Crystal record: Ir6AgNi (P-6m2)

This crystal was built from Co6PtNi (P-6m2; itself made from Co3Ni by substitution) by replacing Pt by Ag, then replacing Co by Ir.

How was it computed?
PBEsol: plane-wave DFT (VASP), gave the structure
MACE-MPA-0: machine-learned potential, relaxed for itself
revTPSS: meta-GGA DFT (VASP), at the PBEsol geometry
LDA: plane-wave DFT (GPAW), at the PBEsol geometry

Computing times, on virtual CPUs of a shared AMD EPYC server
Method | k-points | One run
PBEsol (VASP) | 9×9×10 | not given
LDA (GPAW) | 9×9×10 | 4.6 min on 8 CPUs
revTPSS (VASP) | 9×9×10 | not given
MACE-MPA-0 | n/a | under 1 s on 1 CPU
One run is the wall time to compute the 8-atom cell from scratch, at fixed geometry with those k-points, plus any analysis of its bands, orbitals and charges, which differs between methods.

The density of states is a broadened average over interpolated bands, and can be 20% or more from the value at the Fermi level itself. The spins were started parallel, and another order may lie lower.

Where are the atoms?
data_Ir6AgNi
_symmetry_space_group_name_H-M 'P-6m2'
_symmetry_Int_Tables_number 187
_cell_length_a 5.439
_cell_length_b 5.439
_cell_length_c 4.382
_cell_angle_alpha 90
_cell_angle_beta 90
_cell_angle_gamma 120
loop_
_atom_site_label
_atom_site_fract_x
_atom_site_fract_y
_atom_site_fract_z
Ir1 0.1651 0.3301 0
Ir2 0.3434 0.1717 0.5
Ni1 0.6667 0.3333 0
Ag1 0.3333 0.6667 0.5

What does the calculation predict?
Property | Method and value
Formation energy (eV/atom) | PBEsol gives 0.343, MACE-MPA-0 gives 0.281
Spin moment per atom (μB) | PBEsol gives 0.26, revTPSS gives 0.39, LDA gives 0.14
Volume per atom (Å³) | PBEsol gives 14.04, MACE-MPA-0 gives 14.36
Bulk modulus (GPa) | MACE-MPA-0 gives 291
Density of states at E_F (states/eV per atom) | PBEsol gives 1.74, revTPSS gives 1.48, LDA gives 1.90

It has no band gap in PBEsol, and the states at the Fermi level are mainly Ir d.

What is known of its stability?
At 0 K, MACE-MPA-0 finds no imaginary vibration in a supercell of 64 atoms. In PBEsol it is unstable against its elements.